Relaxed structures: CdGeAs2

In CdGeAs2, a fraction x of the Cd atoms was replaced by Be. Every composition used one cell of 8 atoms with 2 of these sites, and the atoms and the lattice relaxed.

CdGeAs2 (I-42d), relaxed in r2SCAN (VASP):
{"group": "I-42d", "cell": {"a": 5.984, "c": 11.306}, "sites": [["As", "8d", 0.2212, 0.75, 0.625], ["Cd", "4a", 0, 0, 0], ["Ge", "4b", 0, 0, 0.5]]}

BeCdGe2As4 (I-4), relaxed in PBEsol (GPAW):
{"group": "I-4", "cell": {"a": 5.64, "c": 11.193}, "sites": [["As", "8g", 0.2255, 0.2537, 0.3652], ["Be", "2c", 0, 0.5, 0.25], ["Cd", "2a", 0, 0, 0], ["Ge", "2b", 0, 0, 0.5], ["Ge", "2d", 0, 0.5, 0.75]]}

BeGeAs2 (I-42d), relaxed in r2SCAN (VASP):
{"group": "I-42d", "cell": {"a": 5.404, "c": 10.856}, "sites": [["As", "8d", 0.2217, 0.75, 0.125], ["Be", "4a", 0, 0, 0], ["Ge", "4b", 0, 0, 0.5]]}

BeGeAs2 (I-42d), relaxed in PBEsol (GPAW):
{"group": "I-42d", "cell": {"a": 5.392, "c": 10.849}, "sites": [["As", "8d", 0.2187, 0.75, 0.125], ["Be", "4a", 0, 0, 0], ["Ge", "4b", 0, 0, 0.5]]}
